Relaxed structures: GeSb2Te4

In GeSb2Te4, one Sb atom in 8 (site 1 of 2) was replaced by Ti, Zn or Cd. All runs used one cell of 28 atoms, in which the atoms and the lattice relaxed.

Ti substituting for Sb (site 1 of 2) in GeSb2Te4 (R3m), 1 in 8, spin-polarized, relaxed in r2SCAN+rVV10:
{"group": "R3m", "cell": {"a": 8.412, "c": 42.763}, "sites": [["Ge", "3a", 0, 0, 0.4976], ["Ge", "9b", 0.1669, 0.3338, 0.8294], ["Sb", "3a", 0, 0, 0.0168], ["Sb", "9b", 0.0024, 0.5012, 0.2523], ["Sb", "9b", 0.0036, 0.5018, 0.0125], ["Te", "3a", 0, 0, 0.1297], ["Te", "3a", 0, 0, 0.3874], ["Te", "3a", 0, 0, 0.6332], ["Te", "3a", 0, 0, 0.8788], ["Te", "9b", 0.0015, 0.5007, 0.1304], ["Te", "9b", 0.0019, 0.501, 0.3871], ["Te", "9b", 0.0241, 0.5121, 0.8831], ["Te", "9b", 0.1744, 0.3487, 0.9642], ["Ti", "3a", 0, 0, 0.2591]]}

Ti substituting for Sb (site 1 of 2) in GeSb2Te4 (R3m), 1 in 8, spin-polarized, relaxed in rVV10:
{"group": "R3m", "cell": {"a": 8.596, "c": 43.03}, "sites": [["Ge", "3a", 0, 0, 0.4963], ["Ge", "9b", 0.1672, 0.3343, 0.8278], ["Sb", "3a", 0, 0, 0.0172], ["Sb", "9b", 0.0024, 0.5012, 0.2527], ["Sb", "9b", 0.0032, 0.5016, 0.0141], ["Te", "3a", 0, 0, 0.1274], ["Te", "3a", 0, 0, 0.3891], ["Te", "3a", 0, 0, 0.634], ["Te", "3a", 0, 0, 0.8791], ["Te", "9b", 0.0024, 0.5012, 0.1283], ["Te", "9b", 0.0271, 0.5136, 0.8834], ["Te", "9b", 0.1667, 0.3333, 0.7218], ["Te", "9b", 0.1758, 0.3517, 0.9644], ["Ti", "3a", 0, 0, 0.2591]]}

Zn substituting for Sb (site 1 of 2) in GeSb2Te4 (R3m), 1 in 8, relaxed in r2SCAN+rVV10:
{"group": "R3m", "cell": {"a": 8.388, "c": 42.231}, "sites": [["Ge", "3a", 0, 0, 0.4978], ["Ge", "9b", 0.1677, 0.3353, 0.8297], ["Sb", "3a", 0, 0, 0.0114], ["Sb", "9b", 0.0001, 0.5001, 0.2537], ["Sb", "9b", 0.0024, 0.5012, 0.0144], ["Te", "3a", 0, 0, 0.129], ["Te", "3a", 0, 0, 0.3895], ["Te", "3a", 0, 0, 0.6341], ["Te", "3a", 0, 0, 0.8786], ["Te", "9b", 0.0011, 0.5006, 0.13], ["Te", "9b", 0.0141, 0.5071, 0.8817], ["Te", "9b", 0.1691, 0.3383, 0.721], ["Te", "9b", 0.1739, 0.3478, 0.9652], ["Zn", "3a", 0, 0, 0.2517]]}

Zn substituting for Sb (site 1 of 2) in GeSb2Te4 (R3m), 1 in 8, relaxed in rVV10 (doubtful: this method may have relaxed the cell to another structure than the given one):
{"group": "R3m", "cell": {"a": 8.583, "c": 43.051}, "sites": [["Ge", "3a", 0, 0, 0.5054], ["Ge", "9b", 0.0012, 0.5006, 0.5048], ["Sb", "3a", 0, 0, 0.9903], ["Sb", "9b", 0.0008, 0.5004, 0.9828], ["Sb", "9b", 0.0032, 0.5016, 0.7438], ["Te", "3a", 0, 0, 0.1196], ["Te", "3a", 0, 0, 0.3646], ["Te", "3a", 0, 0, 0.6089], ["Te", "3a", 0, 0, 0.8721], ["Te", "9b", 0.0008, 0.5004, 0.8719], ["Te", "9b", 0.0062, 0.5031, 0.6109], ["Te", "9b", 0.0131, 0.5065, 0.3666], ["Te", "9b", 0.1667, 0.3334, 0.4518], ["Zn", "3a", 0, 0, 0.7615]]}

Cd substituting for Sb (site 1 of 2) in GeSb2Te4 (R3m), 1 in 8, relaxed in r2SCAN+rVV10:
{"group": "R3m", "cell": {"a": 8.417, "c": 42.365}, "sites": [["Cd", "3a", 0, 0, 0.7447], ["Ge", "3a", 0, 0, 0.5024], ["Ge", "9b", 0.0004, 0.5002, 0.5042], ["Sb", "3a", 0, 0, 0.986], ["Sb", "9b", 0.1677, 0.3354, 0.3191], ["Sb", "9b", 0.1677, 0.3354, 0.0803], ["Te", "3a", 0, 0, 0.1215], ["Te", "3a", 0, 0, 0.3663], ["Te", "3a", 0, 0, 0.6111], ["Te", "3a", 0, 0, 0.871], ["Te", "9b", 0.0012, 0.5006, 0.6119], ["Te", "9b", 0.0046, 0.5023, 0.3669], ["Te", "9b", 0.1667, 0.3334, 0.2036], ["Te", "9b", 0.1689, 0.3379, 0.4532]]}

Cd substituting for Sb (site 1 of 2) in GeSb2Te4 (R3m), 1 in 8, relaxed in rVV10:
{"group": "R3m", "cell": {"a": 8.614, "c": 42.8}, "sites": [["Cd", "3a", 0, 0, 0.2549], ["Ge", "3a", 0, 0, 0.4961], ["Ge", "9b", 0.1669, 0.3338, 0.8277], ["Sb", "3a", 0, 0, 0.0143], ["Sb", "9b", 0.0019, 0.5009, 0.0154], ["Sb", "9b", 0.0021, 0.501, 0.2535], ["Te", "3a", 0, 0, 0.1273], ["Te", "3a", 0, 0, 0.3902], ["Te", "3a", 0, 0, 0.6343], ["Te", "3a", 0, 0, 0.8789], ["Te", "9b", 0.0004, 0.5002, 0.128], ["Te", "9b", 0.0038, 0.5019, 0.8804], ["Te", "9b", 0.1677, 0.3354, 0.7225], ["Te", "9b", 0.1695, 0.339, 0.967]]}
